Relaxed structures: CdZn3O4

One point defect at a time was put into CdZn3O4: Zn vacancy (site 1 of 6); Zn vacancy (site 2 of 6); Cd vacancy (site 1 of 2). The perfect cell has 32 atoms. Its lattice was held, and the atoms relaxed.

CdZn3O4 (Pm), relaxed in r2SCAN:
{"group": "Pm", "cell": {"a": 5.756, "b": 3.307, "c": 10.762, "beta": 90.33}, "sites": [["Cd", "1a", 0.3305, 0, 0.2544], ["Cd", "1a", 0.6826, 0, 0.5049], ["O", "1a", 0.3161, 0, 0.458], ["O", "1a", 0.3329, 0, 0.9373], ["O", "1a", 0.6637, 0, 0.7081], ["O", "1a", 0.6826, 0, 0.1809], ["O", "1b", 0.1493, 0.5, 0.1708], ["O", "1b", 0.1579, 0.5, 0.6963], ["O", "1b", 0.8297, 0.5, 0.9418], ["O", "1b", 0.8659, 0.5, 0.421], ["Zn", "1a", 0.3278, 0, 0.7529], ["Zn", "1a", 0.6644, 0, 0.9963], ["Zn", "1b", 0.1635, 0.5, 0.5109], ["Zn", "1b", 0.1651, 0.5, 0.9907], ["Zn", "1b", 0.8309, 0.5, 0.7599], ["Zn", "1b", 0.8374, 0.5, 0.2369]]}

CdZn3O4 (Pm), relaxed in PBEsol:
{"group": "Pm", "cell": {"a": 5.745, "b": 3.299, "c": 10.756, "beta": 90.37}, "sites": [["Cd", "1b", 0.3322, 0.5, 0.2544], ["Cd", "1b", 0.6808, 0.5, 0.5053], ["O", "1a", 0.15, 0, 0.1712], ["O", "1a", 0.1582, 0, 0.696], ["O", "1a", 0.8304, 0, 0.9416], ["O", "1a", 0.8638, 0, 0.4214], ["O", "1b", 0.3151, 0.5, 0.4572], ["O", "1b", 0.3333, 0.5, 0.9373], ["O", "1b", 0.6634, 0.5, 0.7079], ["O", "1b", 0.6832, 0.5, 0.1806], ["Zn", "1a", 0.1623, 0, 0.5107], ["Zn", "1a", 0.1656, 0, 0.9912], ["Zn", "1a", 0.8313, 0, 0.7595], ["Zn", "1a", 0.8378, 0, 0.2376], ["Zn", "1b", 0.3277, 0.5, 0.753], ["Zn", "1b", 0.665, 0.5, 0.9963]]}

A neutral Zn vacancy (site 1 of 6) in CdZn3O4 (Pm), 32-atom cell, spin-polarized, relaxed in r2SCAN:
31
Lattice="0 -6.6144 0 5.7565 -3.3072 -0.0168 -0.0313 3.3072 10.7623" pbc="T T T"
Zn 1.912 -4.943 0.001
Zn 1.912 -1.672 0.001
Zn 4.817 -6.614 0.061
O 1.138 -6.614 0.624
O 0.971 -3.307 0.617
O 3.721 -8.085 0.692
O 3.721 -5.144 0.692
Zn 0.902 0 2.542
Zn 3.833 -4.96 2.625
Zn 0.94 -3.307 2.59
Zn 3.833 -1.655 2.625
O 1.888 -4.967 3.139
O 1.888 -1.647 3.139
O 4.795 -3.307 3.248
O 4.814 -6.614 3.273
Zn 4.805 -6.614 5.264
Cd 1.833 -4.957 5.325
Zn 4.789 -3.307 5.26
Cd 1.833 -1.658 5.325
O 3.93 -4.961 5.859
O 3.93 -1.653 5.859
O 0.767 -3.307 6.236
O 0.759 0 6.199
Cd 3.882 -5.001 8.074
Cd 3.882 -1.613 8.074
Zn 0.951 -3.307 8.218
Zn 0.931 0 8.167
O 1.827 -4.974 8.782
O 1.827 -1.64 8.782
O 4.958 -6.614 8.913
O 4.908 -3.307 8.894

A neutral Zn vacancy (site 1 of 6) in CdZn3O4 (Pm), 32-atom cell, spin-polarized, relaxed in PBEsol:
31
Lattice="0 -6.5977 0 5.7454 -3.2988 -0.0188 -0.035 3.2988 10.7557" pbc="T T T"
Zn 1.912 -4.948 0.028
Zn 1.912 -1.65 0.028
Zn 4.785 -6.598 0.077
O 1.112 -6.598 0.626
O 0.962 -3.299 0.612
O 3.726 -8.089 0.686
O 3.726 -5.106 0.686
Zn 0.901 0 2.527
Zn 3.833 -4.944 2.603
Zn 0.937 -3.299 2.587
Zn 3.833 -1.654 2.603
O 1.89 -4.953 3.137
O 1.89 -1.645 3.137
O 4.806 -6.598 3.277
O 4.791 -3.299 3.256
Zn 4.81 -6.598 5.265
Cd 1.845 -4.952 5.308
Zn 4.792 -3.299 5.255
Cd 1.845 -1.646 5.308
O 3.933 -4.948 5.865
O 3.933 -1.65 5.865
O 0.795 -3.299 6.214
O 0.773 0 6.204
Cd 3.845 -4.981 8.07
Cd 3.845 -1.617 8.07
Zn 0.924 -3.299 8.201
Zn 0.919 0 8.172
O 1.803 -1.642 8.787
O 1.803 1.642 8.787
O 4.917 -6.598 8.853
O 4.884 -3.299 8.891

A neutral Zn vacancy (site 2 of 6) in CdZn3O4 (Pm), 32-atom cell, spin-polarized, relaxed in r2SCAN:
31
Lattice="0 -6.6144 0 5.7565 -3.3072 -0.0168 -0.0313 3.3072 10.7623" pbc="T T T"
Zn 1.91 -1.654 0.042
Zn 4.764 -6.594 0.102
Zn 1.88 -4.961 0.054
Zn 4.764 -3.328 0.102
O 3.781 -4.961 0.408
O 0.939 -6.628 0.616
O 0.939 -3.293 0.616
O 3.819 -8.268 0.658
Zn 0.949 -3.289 2.575
Zn 3.861 -1.654 2.648
Zn 0.949 -0.019 2.575
O 1.761 -4.961 3.102
O 1.928 -1.654 3.124
O 4.95 -6.802 3.344
O 4.95 -3.119 3.344
Cd 1.913 -4.961 5.24
Zn 4.834 -6.637 5.269
Zn 4.834 -3.285 5.269
Cd 1.841 -1.654 5.327
O 3.994 -4.961 5.846
O 3.928 -1.654 5.914
O 0.816 -3.341 6.215
O 0.816 0.033 6.215
Cd 3.814 -4.961 8.022
Cd 3.795 -1.654 8.105
Zn 0.906 -3.319 8.184
Zn 0.906 0.011 8.184
O 1.741 -1.654 8.805
O 1.793 1.654 8.817
O 4.881 -6.595 8.908
O 4.881 -3.327 8.908

A neutral Zn vacancy (site 2 of 6) in CdZn3O4 (Pm), 32-atom cell, spin-polarized, relaxed in PBEsol:
31
Lattice="0 -6.5977 0 5.7454 -3.2988 -0.0188 -0.035 3.2988 10.7557" pbc="T T T"
Zn 4.751 -6.578 0.098
Zn 1.879 -4.948 0.06
Zn 4.751 -3.319 0.098
Zn 1.9 -1.649 0.052
O 3.774 -4.948 0.374
O 0.931 -6.609 0.624
O 0.931 -3.288 0.624
O 3.807 -8.247 0.659
Zn 0.932 -3.293 2.592
Zn 0.932 -0.006 2.592
Zn 3.855 -1.649 2.657
O 1.772 -4.948 3.095
O 1.915 -1.649 3.12
O 4.921 -6.772 3.345
O 4.921 -3.125 3.345
Cd 1.924 -4.948 5.209
Zn 4.83 -6.622 5.258
Zn 4.83 -3.275 5.258
Cd 1.853 -1.649 5.316
O 3.992 -4.948 5.854
O 3.927 -1.649 5.931
O 0.828 -3.335 6.202
O 0.828 0.036 6.202
Cd 3.789 -4.948 8.012
Cd 3.784 -1.649 8.115
Zn 0.903 -3.309 8.164
Zn 0.903 0.01 8.164
O 1.732 -1.649 8.799
O 1.78 1.649 8.818
O 4.872 -6.569 8.893
O 4.872 -3.328 8.893

A neutral Cd vacancy (site 1 of 2) in CdZn3O4 (Pm), 32-atom cell, spin-polarized, relaxed in r2SCAN:
31
Lattice="0 -6.6144 0 5.7565 -3.3072 -0.0168 -0.0313 3.3072 10.7623" pbc="T T T"
Zn 1.91 -1.654 0.007
Zn 4.779 -6.627 0.079
Zn 1.932 -4.961 0.055
Zn 4.779 -3.294 0.079
O 0.962 -6.607 0.626
O 0.962 -3.314 0.626
O 3.802 -8.268 0.653
O 3.834 -4.961 0.688
Zn 0.985 -3.331 2.592
Zn 3.866 -1.654 2.647
Zn 0.985 0.024 2.592
Zn 3.877 -4.961 2.721
O 1.93 -1.654 3.121
O 4.86 -6.644 3.23
O 1.936 -4.961 3.188
O 4.86 -3.278 3.23
Zn 4.847 -6.629 5.262
Zn 4.847 -3.292 5.262
Cd 1.837 -1.654 5.301
Cd 1.953 -4.961 5.459
O 4.031 -4.961 5.585
O 3.948 -1.654 5.825
O 0.801 -3.31 6.225
O 0.801 0.003 6.225
Cd 3.797 -1.654 8.014
Zn 0.854 -3.27 8.2
Zn 0.854 -0.037 8.2
O 1.774 -1.654 8.814
O 1.579 1.654 8.831
O 4.849 -6.626 8.917
O 4.849 -3.296 8.917

A neutral Cd vacancy (site 1 of 2) in CdZn3O4 (Pm), 32-atom cell, spin-polarized, relaxed in PBEsol:
31
Lattice="0 -6.5977 0 5.7454 -3.2988 -0.0188 -0.035 3.2988 10.7557" pbc="T T T"
Zn 4.769 -6.61 0.052
Zn 1.927 -4.948 0.052
Zn 4.769 -3.286 0.052
O 0.962 -6.595 0.626
O 0.962 -3.302 0.626
O 3.798 -8.247 0.655
O 3.826 -4.948 0.692
Zn 0.981 -3.319 2.589
Zn 3.858 -1.649 2.637
Zn 0.981 0.02 2.589
Zn 3.87 -4.948 2.726
O 1.928 -1.649 3.136
O 4.852 -6.631 3.233
O 1.928 -4.948 3.187
O 4.852 -3.266 3.233
Zn 4.834 -6.615 5.263
Zn 4.834 -3.282 5.263
Cd 1.844 -1.649 5.312
Cd 1.933 -4.948 5.45
O 4.004 -4.948 5.536
O 3.943 -1.649 5.848
O 0.796 -3.299 6.224
O 0.796 0 6.224
Cd 3.794 -1.649 8.044
Zn 0.841 -3.281 8.21
Zn 0.841 -0.018 8.21
O 1.759 -1.649 8.806
O 1.618 1.649 8.81
O 4.822 -6.593 8.9
O 4.822 -3.304 8.9
Zn 1.883 1.649 10.731
